Relaxed structures: GaAl5As3Sb3

One point defect at a time was put into GaAl5As3Sb3: As vacancy (site 2 of 3); Sb vacancy (site 2 of 3); Sb vacancy (site 3 of 3). The perfect cell has 24 atoms. Its lattice was held, and the atoms relaxed.

GaAl5As3Sb3 (Pm), relaxed in r2SCAN:
{"group": "Pm", "cell": {"a": 7.259, "b": 4.19, "c": 10.24, "beta": 90.11}, "sites": [["Al", "1a", 0.3512, 0, 0.6658], ["Al", "1a", 0.656, 0, 0.3417], ["Al", "1a", 0.9819, 0, 0.9852], ["Al", "1b", 0.1812, 0.5, 0.324], ["Al", "1b", 0.8163, 0.5, 0.6679], ["As", "1a", 0.6684, 0, 0.5838], ["As", "1b", 0.5082, 0.5, 0.2576], ["As", "1b", 0.8254, 0.5, 0.9106], ["Ga", "1b", 0.5143, 0.5, 0.0141], ["Sb", "1a", 0.3384, 0, 0.9236], ["Sb", "1a", 0.9936, 0, 0.2427], ["Sb", "1b", 0.1651, 0.5, 0.5831]]}

GaAl5As3Sb3 (Pm), relaxed in PBEsol:
{"group": "Pm", "cell": {"a": 7.24, "b": 4.183, "c": 10.214, "beta": 90.12}, "sites": [["Al", "1a", 0.181, 0, 0.3238], ["Al", "1a", 0.8161, 0, 0.6678], ["Al", "1b", 0.3512, 0.5, 0.666], ["Al", "1b", 0.6559, 0.5, 0.3417], ["Al", "1b", 0.982, 0.5, 0.9847], ["As", "1a", 0.5086, 0, 0.2576], ["As", "1a", 0.8249, 0, 0.9107], ["As", "1b", 0.6689, 0.5, 0.5837], ["Ga", "1a", 0.5144, 0, 0.0144], ["Sb", "1a", 0.1648, 0, 0.5832], ["Sb", "1b", 0.3388, 0.5, 0.9239], ["Sb", "1b", 0.9934, 0.5, 0.2424]]}

A neutral As vacancy (site 2 of 3) in GaAl5As3Sb3 (Pm), 24-atom cell, spin-polarized, relaxed in r2SCAN:
23
Lattice="-7.2585 -4.1897 -0.0073 7.2585 -4.1897 0.0073 0.0102 4.1897 10.2396" pbc="T T T"
Ga 3.532 -6.262 0.144
Ga 3.532 -2.117 0.144
Sb 0.09 -4.19 2.499
As -3.596 -2.082 2.644
Sb 0.255 0 2.581
As 3.662 -2.107 2.651
Al 6.038 -2.144 3.326
Al -1.22 -2.046 3.318
Al 2.562 -4.19 3.464
Al -4.493 -4.19 3.761
As 2.482 -4.19 5.957
Sb -1.256 -2.166 5.97
Sb 6.002 -2.024 5.978
Al 4.221 0 6.422
Al -2.481 0 6.836
Al 1.251 -2.282 6.904
Al -6.007 -1.907 6.897
Sb 4.705 0 9.241
As 1.251 -2.113 9.365
As 1.251 2.113 9.365
Sb -2.458 0 9.473
Al 0.054 -4.19 10.116
Al 0.124 0 10.101

A neutral As vacancy (site 2 of 3) in GaAl5As3Sb3 (Pm), 24-atom cell, spin-polarized, relaxed in PBEsol:
23
Lattice="-7.2399 -4.1831 -0.0076 7.2399 -4.1831 0.0076 0.0107 4.1831 10.2135" pbc="T T T"
Ga 3.526 -6.252 0.15
Ga 3.526 -2.114 0.15
Sb 0.087 -4.183 2.493
As -3.592 -2.086 2.643
Sb 0.266 0 2.572
As 3.648 -2.097 2.651
Al 6.023 -2.143 3.322
Al -1.217 -2.04 3.314
Al 2.557 -4.183 3.453
Al -4.491 -4.183 3.78
As 2.485 -4.183 5.938
Sb -1.259 -2.185 5.967
Sb 5.981 -1.998 5.974
Al 4.152 0 6.414
Al -2.459 0 6.813
Al 1.268 -2.253 6.869
Al -5.972 -1.93 6.862
Sb 4.689 0 9.206
As 1.258 -2.106 9.336
As 1.258 2.106 9.336
Sb -2.453 0 9.449
Al 0.052 -4.183 10.071
Al 0.124 0 10.071

A neutral Sb vacancy (site 2 of 3) in GaAl5As3Sb3 (Pm), 24-atom cell, relaxed in r2SCAN:
23
Lattice="-7.2585 -4.1897 -0.0073 7.2585 -4.1897 0.0073 0.0102 4.1897 10.2396" pbc="T T T"
Ga -3.594 -2.095 0.062
Ga 3.572 -2.095 0.111
Sb -0.129 -4.045 2.614
As 3.545 -2.095 2.609
Sb -0.13 -0.144 2.614
As -3.735 -2.095 2.657
Al 5.934 -2.095 3.301
Al 2.392 -4.175 3.437
Al 2.392 -0.015 3.437
Al -1.585 -2.095 3.952
As 2.419 -4.218 5.947
As 2.419 0.029 5.947
Sb 6.023 -2.095 5.951
Al -2.407 -3.922 6.497
Al -2.407 -0.268 6.497
Al -5.976 -2.095 6.845
Al 1.845 -2.095 7.058
Sb -2.394 -0.066 9.242
Sb 4.864 0.066 9.249
As 1.29 2.095 9.341
As 1.296 -2.095 9.463
Al -7.154 -0.057 10.156
Al 0.104 0.057 10.163

A neutral Sb vacancy (site 2 of 3) in GaAl5As3Sb3 (Pm), 24-atom cell, relaxed in PBEsol:
23
Lattice="-7.2399 -4.1831 -0.0076 7.2399 -4.1831 0.0076 0.0107 4.1831 10.2135" pbc="T T T"
Ga -3.575 -2.092 0.048
Ga 3.572 -2.092 0.116
Sb -0.15 -4.021 2.614
As -3.732 -2.092 2.635
As 3.537 -2.092 2.606
Sb -0.15 -0.162 2.614
Al 5.923 -2.092 3.306
Al 2.374 -4.168 3.417
Al 2.374 -0.016 3.417
Al -1.608 -2.092 3.971
As 2.417 -4.226 5.926
As 2.417 0.043 5.926
Sb 5.979 -2.092 5.959
Al -2.392 -3.858 6.458
Al -2.392 -0.325 6.458
Al -5.976 -2.092 6.829
Al 1.938 -2.092 7.074
Sb -2.388 -0.072 9.195
Sb 4.852 0.072 9.203
As 1.296 2.092 9.324
As 1.291 -2.092 9.461
Al -7.141 -0.063 10.132
Al 0.099 0.063 10.139

A neutral Sb vacancy (site 3 of 3) in GaAl5As3Sb3 (Pm), 24-atom cell, spin-polarized, relaxed in r2SCAN:
23
Lattice="-7.2585 -4.1897 -0.0073 7.2585 -4.1897 0.0073 0.0102 4.1897 10.2396" pbc="T T T"
Ga 3.412 -6.306 0.08
Ga 3.412 -2.073 0.08
Al -0.16 0 0.459
Sb 0.012 -4.19 2.49
As -3.658 -2.054 2.59
As 3.601 -2.136 2.597
Al 6.097 -2.366 3.014
Al -1.161 -1.824 3.006
Al 2.455 -4.19 3.52
Al -4.279 -4.19 3.672
Sb 6.112 -2.163 5.782
Sb -1.147 -2.027 5.774
As 2.418 -4.19 6.007
As 2.44 0 6.093
Al -2.407 -4.19 6.725
Al -2.511 0 6.795
Al 1.288 -2.148 6.911
Al -5.971 -2.042 6.904
As 1.108 -2.207 9.448
Sb -2.463 0 9.443
As 1.108 2.207 9.448
Sb 4.743 0 9.458
Al 0.138 0 10.108

A neutral Sb vacancy (site 3 of 3) in GaAl5As3Sb3 (Pm), 24-atom cell, spin-polarized, relaxed in PBEsol:
23
Lattice="-7.2399 -4.1831 -0.0076 7.2399 -4.1831 0.0076 0.0107 4.1831 10.2135" pbc="T T T"
Ga 3.394 -6.297 0.075
Ga 3.394 -2.069 0.075
Al -0.172 0 0.485
Sb -0.014 -4.183 2.5
As 3.6 -2.146 2.585
As -3.64 -2.037 2.577
Al 6.096 -2.411 2.979
Al -1.144 -1.772 2.971
Al 2.436 -4.183 3.514
Al -4.209 -4.183 3.683
Sb 6.098 -2.168 5.742
Sb -1.142 -2.015 5.734
As 2.409 -4.183 5.999
As 2.43 0 6.096
Al -2.388 -4.183 6.691
Al -2.501 0 6.784
Al 1.276 -2.147 6.9
Al -5.964 -2.036 6.892
As 1.088 -2.218 9.436
Sb -2.452 0 9.43
Sb 4.726 0 9.428
As 1.088 2.218 9.436
Al 0.145 0 10.091
